Relaxed structures: Rb2ZrF6

In Rb2ZrF6, one F atom in 18 was replaced by O, S or Cl. All runs used one cell of 27 atoms, in which the atoms and the lattice relaxed.

Rb2ZrF6 (P-3m1), relaxed in HSE06:
{"group": "P-3m1", "cell": {"a": 6.203, "c": 4.884}, "sites": [["F", "6i", 0.1563, 0.3127, 0.774], ["Rb", "2d", "1/3", "2/3", 0.3138], ["Zr", "1a", 0, 0, 0]]}

Rb2ZrF6 (P-3m1), relaxed in PBEsol:
{"group": "P-3m1", "cell": {"a": 6.118, "c": 4.795}, "sites": [["F", "6i", 0.1588, 0.3177, 0.2296], ["Rb", "2d", "1/3", "2/3", 0.6942], ["Zr", "1a", 0, 0, 0]]}

Rb2ZrF6 (P-3m1), relaxed in r2SCAN:
{"group": "P-3m1", "cell": {"a": 6.126, "c": 4.768}, "sites": [["F", "6i", 0.1592, 0.3184, 0.2308], ["Rb", "2d", "1/3", "2/3", 0.6977], ["Zr", "1a", 0, 0, 0]]}

O substituting for F in Rb2ZrF6 (P-3m1), 1 in 18, spin-polarized, relaxed in HSE06:
27
Lattice="-3.0896 -5.3858 4.9007 6.2139 -0.031 4.8885 -3.1414 5.4141 4.8988" pbc="T T T"
F 0.036 1.599 3.674
F -1.432 -0.907 3.821
F 1.507 -0.858 3.847
Zr 0.014 -0.003 4.887
Zr 6.179 -0.043 4.921
F -1.516 -4.7 5.911
F -1.466 0.88 5.929
F 4.658 0.712 6.014
F 1.416 0.917 5.99
F 0.011 -1.645 6.052
F -3.157 3.746 6.066
Rb -3.088 -1.763 6.377
Rb 3.088 -1.831 6.495
Rb -0.011 3.578 6.484
Rb -3.143 1.801 8.231
Rb 0.002 -3.588 8.273
Rb 3.116 1.781 8.254
O -4.805 -0.801 8.557
F 1.703 4.487 8.619
F -1.488 -0.849 8.735
F 1.452 -0.771 8.686
F -0.105 1.68 8.659
F 3.014 -3.663 8.843
Zr -0.023 0.029 9.797
F 0.06 -1.652 10.898
F -1.447 0.854 10.949
F 1.415 0.945 10.862

O substituting for F in Rb2ZrF6 (P-3m1), 1 in 18, spin-polarized, relaxed in PBEsol:
27
Lattice="-3.0703 -5.3363 4.7666 6.1444 -0.0274 4.7392 -3.1299 5.3855 4.7832" pbc="T T T"
Zr -0.04 -0.032 0.075
F -0.045 1.488 3.334
F -1.474 -0.94 3.736
F 1.577 -0.805 3.795
Zr -0.008 0.024 4.719
F -1.422 -4.674 5.703
F 4.383 0.555 5.712
F -1.49 0.935 5.738
F 1.305 1.125 5.767
F 0.025 -1.6 5.912
F -3.121 3.787 6.107
Rb -3.055 -1.648 6.19
Rb 3.028 -1.869 6.29
Rb -0.075 3.586 6.304
Rb 3.087 1.753 7.97
Rb -0.02 -3.534 8.121
Rb -3.151 1.791 8.103
F 1.81 4.304 8.327
O -4.792 -0.78 8.38
F 1.444 -0.648 8.365
F -0.216 1.715 8.442
F -1.511 -0.864 8.524
F 2.922 -3.58 8.684
Zr -0.03 0.048 9.547
F 0.186 -1.672 10.571
F 1.404 0.999 10.589
F -1.445 0.818 10.751

O substituting for F in Rb2ZrF6 (P-3m1), 1 in 18, spin-polarized, relaxed in r2SCAN:
27
Lattice="-3.0601 -5.3218 4.7799 6.1268 -0.0315 4.7495 -3.1105 5.3467 4.7752" pbc="T T T"
F 0.038 1.615 3.56
F -1.478 -0.869 3.694
F 1.493 -0.871 3.708
Zr 0.001 -0.008 4.755
Zr 6.087 -0.029 4.783
F -1.471 -4.628 5.777
F -1.461 0.89 5.82
F -0.016 -1.679 5.887
F 4.563 0.775 5.851
F 1.425 0.889 5.862
F -3.163 3.697 5.962
Rb 3.04 -1.808 6.246
Rb -3.059 -1.745 6.178
Rb -0.031 3.524 6.231
Rb -0.005 -3.55 8.101
Rb 3.046 1.749 8.091
Rb -3.111 1.782 8.089
O -4.745 -0.824 8.349
F 1.425 -0.821 8.434
F -0.085 1.683 8.42
F 1.625 4.428 8.372
F -1.51 -0.86 8.486
F 2.989 -3.592 8.556
Zr -0.033 0.016 9.549
F 1.432 0.917 10.598
F 0.031 -1.66 10.671
F -1.47 0.862 10.679

S substituting for F in Rb2ZrF6 (P-3m1), 1 in 18, spin-polarized, relaxed in HSE06:
27
Lattice="-3.2953 -5.298 5.0794 6.1844 0.0178 4.8386 -3.4871 5.6673 5.3664" pbc="T T T"
F 0.051 1.599 3.839
F -1.603 -0.814 4.027
F 1.283 -0.981 4.081
Zr 5.987 0.126 5.005
Zr -0.125 0.051 5.092
F -1.599 1.038 6.051
F 4.567 1.031 6.091
F 1.352 0.868 6.185
F -1.926 -4.568 6.317
F -0.203 -1.512 6.366
Rb 2.88 -1.879 6.633
Rb -3.183 -1.661 6.579
F -3.887 4.118 6.621
Rb -0.174 3.947 6.953
Rb 2.917 1.692 8.38
Rb -3.377 2.134 8.536
Rb -0.38 -3.335 8.674
F -1.677 -0.615 8.896
F -0.286 1.864 8.861
F 2.724 -3.45 9.036
S -5.182 -0.65 9.093
F 1.089 5.14 9.108
F 1.211 -0.595 9.291
Zr -0.388 0.303 10.129
F -1.946 1.199 11.034
F -0.593 -1.298 11.336
F 0.878 1.299 11.322

S substituting for F in Rb2ZrF6 (P-3m1), 1 in 18, spin-polarized, relaxed in PBEsol:
27
Lattice="-3.1868 -5.2973 4.8908 6.1367 0.0061 4.748 -3.3181 5.5386 5.0716" pbc="T T T"
F 0.149 1.577 3.572
F -1.526 -0.857 3.849
F 1.408 -0.947 3.865
Zr -0.032 0.062 4.856
Zr 5.969 0.069 4.872
F -1.513 1.044 5.812
F -1.721 -4.52 5.941
F 1.393 0.922 5.979
F 4.513 0.924 5.962
F -0.074 -1.525 6.113
Rb -2.978 -1.76 6.234
Rb 2.947 -1.795 6.385
F -3.53 3.989 6.369
Rb -0.16 3.743 6.592
Rb 2.871 1.673 8.239
Rb -0.173 -3.418 8.264
Rb -3.252 2.024 8.301
S -4.94 -0.784 8.542
F -0.31 1.719 8.519
F 2.726 -3.505 8.699
F -1.614 -0.768 8.713
F 1.235 4.808 8.776
F 1.281 -0.722 8.932
Zr -0.267 0.203 9.843
F -1.768 1.12 10.826
F 1.103 1.311 10.815
F -0.386 -1.363 11.115

S substituting for F in Rb2ZrF6 (P-3m1), 1 in 18, spin-polarized, relaxed in r2SCAN:
27
Lattice="-3.1938 -5.3324 4.9001 6.1632 0.0024 4.7614 -3.2804 5.4866 5.0145" pbc="T T T"
F 0.152 1.592 3.571
F 1.453 -0.903 3.829
F -1.531 -0.834 3.814
Zr -0.02 0.057 4.832
Zr 6.001 0.069 4.919
F -1.494 1.013 5.835
F -1.734 -4.522 5.99
F -0.048 -1.594 6.017
F 1.382 0.904 5.996
F 4.526 0.935 5.974
Rb -2.963 -1.77 6.182
Rb 2.961 -1.824 6.371
F -3.485 3.94 6.353
Rb -0.115 3.676 6.586
Rb -0.148 -3.47 8.242
Rb 2.871 1.646 8.246
Rb -3.217 1.972 8.295
S -4.873 -0.885 8.558
F -1.582 -0.775 8.609
F -0.268 1.718 8.579
F 2.769 -3.565 8.706
F 1.296 -0.795 8.827
F 1.323 4.71 8.765
Zr -0.232 0.111 9.806
F -1.727 0.99 10.844
F 1.184 1.148 10.801
F -0.361 -1.507 11.001

Cl substituting for F in Rb2ZrF6 (P-3m1), 1 in 18, relaxed in HSE06:
27
Lattice="-3.2431 -5.3586 5.0431 6.2132 0.0019 4.8717 -3.3287 5.5113 5.1564" pbc="T T T"
F 0.079 1.624 3.816
F 1.39 -0.89 3.938
F -1.537 -0.838 3.932
Zr -0.057 0.028 5.001
Zr 6.045 0.079 5.025
F -1.541 0.954 6.007
F 4.594 0.924 6.081
F -1.954 -4.411 6.249
F -0.083 -1.632 6.152
F 1.358 0.827 6.177
Rb -3.126 -1.696 6.427
F -3.552 3.934 6.419
Rb 2.966 -1.88 6.576
Rb -0.085 3.699 6.803
Rb -0.251 -3.472 8.433
Rb 2.959 1.719 8.354
Rb -3.245 1.959 8.462
F -1.522 -0.702 8.716
F 2.795 -3.644 8.896
F -0.188 1.772 8.886
Cl -4.874 -0.862 9.046
F 1.332 4.775 8.989
F 1.335 -0.738 9.068
Zr -0.236 0.104 10.022
F -1.764 0.939 11.031
F -0.413 -1.577 11.102
F 1.126 1.016 11.188

Cl substituting for F in Rb2ZrF6 (P-3m1), 1 in 18, relaxed in PBEsol:
27
Lattice="-3.1869 -5.3037 4.9384 6.1402 0.0016 4.7926 -3.2439 5.4052 5.0139" pbc="T T T"
F 0.106 1.636 3.712
F 1.424 -0.867 3.818
F -1.519 -0.839 3.817
Zr -0.036 0.03 4.883
Zr 5.985 0.068 4.946
F -1.523 0.949 5.894
F -0.052 -1.656 6.004
F 4.534 0.906 6.009
F -1.861 -4.371 6.121
F 1.367 0.82 6.08
Rb -3.037 -1.707 6.242
F -3.428 3.803 6.263
Rb 2.945 -1.844 6.408
Rb -0.068 3.606 6.605
Rb -0.192 -3.457 8.276
Rb 2.911 1.697 8.259
Rb -3.168 1.897 8.32
F -1.491 -0.724 8.506
F 2.785 -3.596 8.714
F -0.176 1.746 8.705
Cl -4.75 -0.901 8.774
F 1.359 -0.785 8.84
F 1.35 4.643 8.782
Zr -0.199 0.059 9.82
F -0.376 -1.634 10.88
F -1.72 0.883 10.853
F 1.196 0.978 10.946

Cl substituting for F in Rb2ZrF6 (P-3m1), 1 in 18, relaxed in r2SCAN:
27
Lattice="-3.1837 -5.3238 4.9048 6.1671 0.0058 4.7858 -3.2206 5.3985 4.9636" pbc="T T T"
F 0.143 1.657 3.689
F 1.442 -0.86 3.774
F -1.522 -0.802 3.773
Zr -0.019 0.039 4.844
Zr 6.021 0.075 4.947
F -0.049 -1.675 5.933
F -1.494 0.963 5.876
F 4.589 0.958 6.006
F -1.825 -4.408 6.084
F 1.394 0.8 6.054
Rb -3.014 -1.73 6.175
F -3.404 3.795 6.223
Rb 2.97 -1.838 6.355
Rb -0.052 3.596 6.565
Rb -0.142 -3.482 8.221
Rb 2.91 1.686 8.251
Rb -3.16 1.883 8.282
F -1.484 -0.721 8.45
F 2.859 -3.617 8.661
Cl -4.74 -0.948 8.679
F 1.36 -0.838 8.748
F -0.152 1.74 8.677
F 1.371 4.644 8.765
Zr -0.169 0.027 9.764
F -0.357 -1.676 10.811
F -1.671 0.855 10.834
F 1.278 0.929 10.85
